Relaxed structures: CoPt3

Biaxial strain was applied to CoPt3 in the (110) plane. Positive strain is tensile. The atoms and the rest of the lattice relaxed, so that the only stress is the imposed one.

CoPt3 (Pm-3m), spin-polarized, relaxed in vdW-DF-cx (SIESTA):
{"group": "Pm-3m", "cell": {"a": 3.847}, "sites": [["Co", "1a", 0, 0, 0], ["Pt", "3c", 0, 0.5, 0.5]]}

CoPt3 (Pm-3m), -1% biaxial strain in the (110) plane, spin-polarized, relaxed in PBEsol (Quantum ESPRESSO):
{"group": "Cmmm", "cell": {"a": 5.358, "b": 5.462, "c": 3.789}, "sites": [["Co", "2a", 0, 0, 0], ["Pt", "2b", 0, 0.5, 0], ["Pt", "4f", 0.25, 0.25, 0.5]]}

CoPt3 (Pm-3m), -1% biaxial strain in the (110) plane, spin-polarized, relaxed in AM05 (VASP):
{"group": "Cmmm", "cell": {"a": 5.347, "b": 5.449, "c": 3.781}, "sites": [["Co", "2a", 0, 0, 0], ["Pt", "2b", 0, 0.5, 0], ["Pt", "4f", 0.25, 0.25, 0.5]]}

CoPt3 (Pm-3m), -1% biaxial strain in the (110) plane, spin-polarized, relaxed in r2SCAN (VASP) (doubtful: the cells may be in different spin or electronic states, so their differences needn't come from the stated change):
{"group": "Cmmm", "cell": {"a": 5.422, "b": 5.528, "c": 3.834}, "sites": [["Co", "2a", 0, 0, 0], ["Pt", "2b", 0, 0.5, 0], ["Pt", "4f", 0.25, 0.25, 0.5]]}

CoPt3 (Pm-3m), -1% biaxial strain in the (110) plane, spin-polarized, relaxed in vdW-DF-cx (SIESTA):
{"group": "Cmmm", "cell": {"a": 5.386, "b": 5.489, "c": 3.809}, "sites": [["Co", "2a", 0, 0, 0], ["Pt", "2b", 0, 0.5, 0], ["Pt", "4f", 0.25, 0.25, 0.5]]}

CoPt3 (Pm-3m), +1% biaxial strain in the (110) plane, spin-polarized, relaxed in PBEsol (Quantum ESPRESSO):
{"group": "Cmmm", "cell": {"a": 5.37, "b": 5.466, "c": 3.865}, "sites": [["Co", "2a", 0, 0, 0], ["Pt", "2b", 0, 0.5, 0], ["Pt", "4f", 0.25, 0.25, 0.5]]}

CoPt3 (Pm-3m), +1% biaxial strain in the (110) plane, spin-polarized, relaxed in AM05 (VASP):
{"group": "Cmmm", "cell": {"a": 5.36, "b": 5.455, "c": 3.857}, "sites": [["Co", "2a", 0, 0, 0], ["Pt", "2b", 0, 0.5, 0], ["Pt", "4f", 0.25, 0.25, 0.5]]}

CoPt3 (Pm-3m), +1% biaxial strain in the (110) plane, spin-polarized, relaxed in r2SCAN (VASP) (doubtful: the cells may be in different spin or electronic states, so their differences needn't come from the stated change):
{"group": "Cmmm", "cell": {"a": 5.41, "b": 5.531, "c": 3.911}, "sites": [["Co", "2a", 0, 0, 0], ["Pt", "2b", 0, 0.5, 0], ["Pt", "4f", 0.25, 0.25, 0.5]]}

CoPt3 (Pm-3m), +1% biaxial strain in the (110) plane, spin-polarized, relaxed in vdW-DF-cx (SIESTA):
{"group": "Cmmm", "cell": {"a": 5.398, "b": 5.495, "c": 3.886}, "sites": [["Co", "2a", 0, 0, 0], ["Pt", "2b", 0, 0.5, 0], ["Pt", "4f", 0.25, 0.25, 0.5]]}

CoPt3 (Pm-3m), +2% biaxial strain in the (110) plane, spin-polarized, relaxed in PBEsol (Quantum ESPRESSO):
{"group": "Cmmm", "cell": {"a": 5.333, "b": 5.521, "c": 3.904}, "sites": [["Co", "2a", 0, 0, 0], ["Pt", "2b", 0, 0.5, 0], ["Pt", "4f", 0.25, 0.25, 0.5]]}

CoPt3 (Pm-3m), +2% biaxial strain in the (110) plane, spin-polarized, relaxed in AM05 (VASP):
{"group": "Cmmm", "cell": {"a": 5.324, "b": 5.509, "c": 3.895}, "sites": [["Co", "2a", 0, 0, 0], ["Pt", "2b", 0, 0.5, 0], ["Pt", "4f", 0.25, 0.25, 0.5]]}

CoPt3 (Pm-3m), +2% biaxial strain in the (110) plane, spin-polarized, relaxed in r2SCAN (VASP) (doubtful: the cells may be in different spin or electronic states, so their differences needn't come from the stated change):
{"group": "Cmmm", "cell": {"a": 5.378, "b": 5.586, "c": 3.95}, "sites": [["Co", "2a", 0, 0, 0], ["Pt", "2b", 0, 0.5, 0], ["Pt", "4f", 0.25, 0.25, 0.5]]}

CoPt3 (Pm-3m), +2% biaxial strain in the (110) plane, spin-polarized, relaxed in vdW-DF-cx (SIESTA):
{"group": "Cmmm", "cell": {"a": 5.358, "b": 5.55, "c": 3.924}, "sites": [["Co", "2a", 0, 0, 0], ["Pt", "2b", 0, 0.5, 0], ["Pt", "4f", 0.25, 0.25, 0.5]]}

CoPt3 (Pm-3m), +2% biaxial strain in the (110) plane, other dimensions held, spin-polarized, relaxed in PBEsol (Quantum ESPRESSO):
{"group": "Cmmm", "cell": {"a": 5.412, "b": 5.521, "c": 3.904}, "sites": [["Co", "2a", 0, 0, 0], ["Pt", "2b", 0, 0.5, 0], ["Pt", "4f", 0.25, 0.25, 0.5]]}

CoPt3 (Pm-3m), +2% biaxial strain in the (110) plane, other dimensions held, spin-polarized, relaxed in AM05 (VASP):
{"group": "Cmmm", "cell": {"a": 5.401, "b": 5.509, "c": 3.895}, "sites": [["Co", "2a", 0, 0, 0], ["Pt", "2b", 0, 0.5, 0], ["Pt", "4f", 0.25, 0.25, 0.5]]}

CoPt3 (Pm-3m), +2% biaxial strain in the (110) plane, other dimensions held, spin-polarized, relaxed in r2SCAN (VASP) (doubtful: the cells may be in different spin or electronic states, so their differences needn't come from the stated change):
{"group": "Cmmm", "cell": {"a": 5.477, "b": 5.586, "c": 3.95}, "sites": [["Co", "2a", 0, 0, 0], ["Pt", "2b", 0, 0.5, 0], ["Pt", "4f", 0.25, 0.25, 0.5]]}

CoPt3 (Pm-3m), +2% biaxial strain in the (110) plane, other dimensions held, spin-polarized, relaxed in vdW-DF-cx (SIESTA):
{"group": "Cmmm", "cell": {"a": 5.441, "b": 5.55, "c": 3.924}, "sites": [["Co", "2a", 0, 0, 0], ["Pt", "2b", 0, 0.5, 0], ["Pt", "4f", 0.25, 0.25, 0.5]]}
